Relaxed structures: Ti2InN

The amount of Zn in Ti2InN was varied, by putting it in place of one In atom in cells of 32 and 16 atoms. In each cell the atoms and the lattice relaxed.

Zn substituting for In in Ti2InN (P63/mmc), 12.5% Zn, relaxed in PBEsol (Quantum ESPRESSO):
{"group": "P-6m2", "cell": {"a": 6.085, "c": 13.824}, "sites": [["In", "1c", "1/3", "2/3", 0], ["In", "3j", 0.3334, 0.1667, 0], ["In", "3k", 0.0009, 0.5005, 0.5], ["N", "2i", "2/3", "1/3", 0.2528], ["N", "6n", 0.1667, 0.3334, 0.2514], ["Ti", "2g", 0, 0, 0.1717], ["Ti", "2h", "1/3", "2/3", 0.3301], ["Ti", "6n", 0.3303, 0.1651, 0.3314], ["Ti", "6n", 0.5004, 0.0008, 0.1718], ["Zn", "1b", 0, 0, 0.5]]}

Zn substituting for In in Ti2InN (P63/mmc), 25% Zn, relaxed in PBEsol (Quantum ESPRESSO):
16
Lattice="3.0398 0 0 -1.5199 2.6325 0 0 0 27.3693" pbc="T T T"
N 0 0 0.059
Ti 1.52 0.878 1.166
In 0 1.755 3.541
Ti 1.52 0.878 5.916
N 0 0 7.014
Ti 0 1.755 8.103
Zn 1.52 0.878 10.263
Ti 0 1.755 12.424
N 0 0 13.513
Ti 1.52 0.878 14.61
In 0 1.755 16.986
Ti 1.52 0.878 19.361
N 0 0 20.468
Ti 0 1.755 21.576
In 1.52 0.878 23.948
Ti 0 1.755 26.32
